Relaxed structures: Sn2Si5

In Sn2Si5, one Si atom in 20 (site 7 of 10) was replaced by P or Ge. All runs used one cell of 28 atoms, in which the atoms and the lattice relaxed.

P substituting for Si (site 7 of 10) in Sn2Si5 (P1), 1 in 20, relaxed in r2SCAN:
28
Lattice="-0.0016 -8.1513 0.0001 -8.8093 -2.0395 0.0034 3.7132 4.0765 -9.2421" pbc="T T T"
Si 0.769 -4.081 -8.723
Si 0.766 0.005 -8.731
Si -0.464 -2.039 -8.475
Si -0.476 2.039 -8.472
Si -4.579 -4.059 -7.425
Si -4.555 -0.018 -7.417
Sn 2.759 -4.081 -7.021
Sn 2.724 0.008 -7.011
Sn -1.133 -6.094 -5.981
Sn -1.164 -2.058 -5.976
Sn -2.922 -4.092 -5.482
Sn -2.883 0.016 -5.475
Si -6.81 -6.115 -4.471
Si -6.833 -2.039 -4.49
Si 0.755 -6.11 -4.238
Si 0.747 -2.041 -4.247
Si -3.9 -4.06 -3.097
Si -3.893 -0.018 -3.098
P -5.123 -6.115 -2.838
Si -5.145 -2.037 -2.841
Sn -0.498 -6.113 -1.976
Sn -0.524 -2.04 -1.991
Si -2.048 -4.088 -1.644
Si -2.043 0.012 -1.639
Si -6.059 -6.114 -0.672
Si -6.074 -2.04 -0.658
Si -7.304 -8.152 -0.312
Si -7.313 -4.076 -0.32

P substituting for Si (site 7 of 10) in Sn2Si5 (P1), 1 in 20, relaxed in PBEsol:
28
Lattice="-0.0016 -8.124 -0.0007 -8.7778 -2.0326 0.0037 3.7005 4.0619 -9.2122" pbc="T T T"
Si 0.762 -4.068 -8.694
Si 0.758 0.004 -8.699
Si -0.467 -2.032 -8.452
Si -0.478 2.031 -8.454
Si -4.565 -4.044 -7.405
Si -4.534 -0.021 -7.392
Sn 2.747 -4.07 -6.999
Sn 2.71 0.008 -6.988
Sn -1.117 -6.069 -5.967
Sn -1.156 -2.056 -5.956
Sn -2.919 -4.083 -5.459
Sn -2.868 0.02 -5.451
Si -6.775 -6.095 -4.458
Si -6.803 -2.035 -4.476
Si 0.763 -6.09 -4.225
Si 0.752 -2.035 -4.231
Si -3.889 -4.056 -3.079
Si -3.881 -0.009 -3.082
P -5.102 -6.095 -2.826
Si -5.125 -2.031 -2.827
Sn -0.491 -6.092 -1.974
Sn -0.53 -2.033 -1.989
Si -2.038 -4.08 -1.635
Si -2.033 0.017 -1.631
Si -6.044 -6.092 -0.675
Si -6.063 -2.034 -0.657
Si -7.275 -8.124 -0.315
Si -7.293 -4.064 -0.325

P substituting for Si (site 7 of 10) in Sn2Si5 (P1), 1 in 20, relaxed in HSE06:
28
Lattice="-0.0016 -8.1388 -0.0001 -8.7953 -2.0364 0.0029 3.7069 4.07 -9.2254" pbc="T T T"
Si 0.771 -4.075 -8.705
Si 0.765 0.005 -8.713
Si -0.463 -2.036 -8.46
Si -0.477 2.036 -8.456
Si -4.573 -4.052 -7.41
Si -4.547 -0.02 -7.401
Sn 2.757 -4.075 -7.006
Sn 2.72 0.008 -6.998
Sn -1.133 -6.083 -5.97
Sn -1.162 -2.057 -5.966
Sn -2.917 -4.085 -5.472
Sn -2.874 0.015 -5.466
Si -6.797 -6.106 -4.463
Si -6.823 -2.036 -4.484
Si 0.751 -6.101 -4.229
Si 0.744 -2.038 -4.238
Si -3.895 -4.056 -3.092
Si -3.888 -0.016 -3.095
P -5.114 -6.106 -2.835
Si -5.137 -2.034 -2.836
Sn -0.499 -6.103 -1.972
Sn -0.527 -2.037 -1.989
Si -2.044 -4.083 -1.641
Si -2.039 0.012 -1.636
Si -6.049 -6.105 -0.675
Si -6.066 -2.037 -0.658
Si -7.294 -8.139 -0.315
Si -7.305 -4.071 -0.323

Ge substituting for Si (site 7 of 10) in Sn2Si5 (P1), 1 in 20, relaxed in r2SCAN:
28
Lattice="0.0001 -8.1069 0.0003 -8.9028 -2.0266 0.0079 3.7566 4.0538 -9.2897" pbc="T T T"
Si 0.794 -4.054 -8.789
Si 0.793 0.001 -8.786
Si -0.468 -2.027 -8.51
Si -0.473 2.028 -8.511
Si -4.637 -4.055 -7.433
Si -4.642 0.003 -7.437
Sn 2.744 -4.052 -7.051
Sn 2.748 -0.001 -7.048
Sn -1.174 -6.085 -6.023
Sn -1.16 -2.022 -6.027
Sn -2.928 -4.046 -5.521
Sn -2.939 -0.007 -5.524
Si -6.936 -6.08 -4.533
Si -6.904 -2.026 -4.51
Si 0.72 -6.085 -4.284
Si 0.724 -2.021 -4.281
Si -3.875 -4.025 -3.12
Si -3.875 -0.028 -3.121
Ge -5.189 -6.08 -2.859
Si -5.188 -2.026 -2.856
Sn -0.485 -6.08 -1.981
Sn -0.471 -2.027 -1.975
Si -2.031 -0.006 -1.652
Si -2.031 -4.047 -1.649
Si -6.121 -2.026 -0.653
Si -6.134 -6.081 -0.62
Si -7.397 -8.11 -0.273
Si -7.389 -4.05 -0.269

Ge substituting for Si (site 7 of 10) in Sn2Si5 (P1), 1 in 20, relaxed in PBEsol:
28
Lattice="0.0003 -8.074 0.0002 -8.8669 -2.0182 0.0051 3.7386 4.0371 -9.2687" pbc="T T T"
Si 0.782 -4.038 -8.773
Si 0.781 0.002 -8.77
Si -0.471 -2.019 -8.506
Si -0.478 2.02 -8.507
Si -4.623 -4.039 -7.425
Si -4.628 0.003 -7.429
Sn 2.717 -4.035 -7.035
Sn 2.723 0 -7.032
Sn -1.155 -6.063 -6.017
Sn -1.136 -2.015 -6.022
Sn -2.935 -4.029 -5.502
Sn -2.947 -0.012 -5.505
Si -6.902 -6.056 -4.525
Si -6.868 -2.016 -4.502
Si 0.726 -6.061 -4.269
Si 0.733 -2.013 -4.266
Si -3.864 -4.006 -3.1
Si -3.864 -0.03 -3.101
Ge -5.165 -6.056 -2.848
Si -5.166 -2.017 -2.847
Sn -0.48 -6.055 -1.977
Sn -0.463 -2.019 -1.971
Si -2.018 -4.029 -1.645
Si -2.017 -0.008 -1.648
Si -6.107 -2.016 -0.658
Si -6.12 -6.057 -0.621
Si -7.365 -8.077 -0.279
Si -7.354 -4.033 -0.274

Ge substituting for Si (site 7 of 10) in Sn2Si5 (P1), 1 in 20, relaxed in HSE06:
28
Lattice="0.0003 -8.101 -0.0001 -8.8936 -2.025 0.0069 3.7518 4.0503 -9.2763" pbc="T T T"
Si 0.794 -4.052 -8.775
Si 0.793 0.001 -8.772
Si -0.468 -2.026 -8.496
Si -0.473 2.026 -8.495
Si -4.634 -4.053 -7.419
Si -4.641 0.003 -7.423
Sn 2.74 -4.049 -7.041
Sn 2.746 -0.001 -7.038
Sn -1.179 -6.082 -6.013
Sn -1.162 -2.02 -6.018
Sn -2.919 -4.043 -5.516
Sn -2.931 -0.009 -5.52
Si -6.933 -6.076 -4.531
Si -6.899 -2.024 -4.508
Si 0.714 -6.082 -4.279
Si 0.719 -2.02 -4.275
Si -3.868 -4.021 -3.12
Si -3.868 -0.028 -3.122
Ge -5.183 -6.076 -2.857
Si -5.182 -2.024 -2.855
Sn -0.484 -6.075 -1.978
Sn -0.47 -2.026 -1.972
Si -2.027 -4.044 -1.647
Si -2.026 -0.007 -1.65
Si -6.114 -2.024 -0.652
Si -6.128 -6.077 -0.619
Si -7.392 -8.105 -0.272
Si -7.384 -4.046 -0.269
